Crystal record: CdHg3BeSTe4 (Pm)

This crystal was derived from Cd4ZnSTe4 (R3m; itself made from CdTe by substitution) by replacing Zn by Be, then replacing 75% of the Cd by Hg in an ordered pattern.

How was it computed?
r2SCAN: meta-GGA DFT, gave the structure
HSE06: hybrid DFT, relaxed for itself

Computing times, on virtual CPUs of a shared AMD EPYC server
Method | k-points | One run
r2SCAN | 5×3×1 | 1.9 min on 2 CPUs
r2SCAN+SOC | 5×3×1 | 2.1 min on 6 CPUs
r2SCAN0 | 3×2×1 | 3.3 min on 4 CPUs
HSE06 | 4×2×1 | 3.1 min on 2 CPUs
One run is the wall time to compute the 20-atom cell from scratch, at fixed geometry with those k-points, plus any analysis of its bands, orbitals and charges, which differs between methods. Semilocal runs correct the energies, forces and stresses of HSE06 for a coarse k-mesh, and a single run's time leaves them out.

Spin-orbit coupling is left out of the properties listed below, though the crystal holds Hg and Te. The formation energy's elemental references include the S8 molecule. The HSE06 k-mesh is coarse, which can put its gap about 0.1 eV off. A review of the runs doubts the volume per atom from HSE06, as the k-mesh, or the interpolation on it, may be too coarse.

What does the calculation predict?
Band gap (eV): r2SCAN gives 0.00, HSE06 gives 0.34
Formation energy (eV/atom): r2SCAN gives −0.267, HSE06 gives −0.316
Volume per atom (Å³): r2SCAN gives 30.85, HSE06 gives 30.71
Harmonic-mean electron mass (m_e): HSE06 gives 0.059

It has no band gap in r2SCAN. r2SCAN0 typically makes a semiconductor's gap 0.7 eV too wide. The hybrid r2SCAN0 in a DFT program disagrees on the band gap, giving 0.99 eV.

What is known of its stability?
At 0 K, the machine-learned potential PET-OMAD-S finds a vibration that is very soft or unstable. Its r2SCAN energy of mixing from Cd4BeSTe4 and Hg4BeSTe4 in the R3m structure is +6 meV/atom.

Where are the atoms?
The crystal is monoclinic (Pm). Its primitive cell in fractional coordinates:
a, b, c = 4.435, 7.632, 18.4 Å; α, β, γ = 97.79°, 90°, 90°
S 0.5 0.0482 0.6406
S 0 0.5478 0.6404
Be 0 0.8017 0.4072
Be 0.5 0.3017 0.4072
Hg 0 0.998 0.9931
Hg 0 0.5899 0.7791
Hg 0 0.2006 0.5995
Hg 0.5 0.7007 0.5997
Hg 0.5 0.9036 0.2109
Hg 0 0.4036 0.2117
Cd 0.5 0.4991 0.9968
Cd 0.5 0.0933 0.7782
Te 0 0.9477 0.8406
Te 0.5 0.4462 0.8432
Te 0 0.1468 0.4436
Te 0.5 0.6469 0.4436
Te 0 0.7585 0.2739
Te 0.5 0.258 0.2741
Te 0.5 0.8543 0.058
Te 0 0.3534 0.0585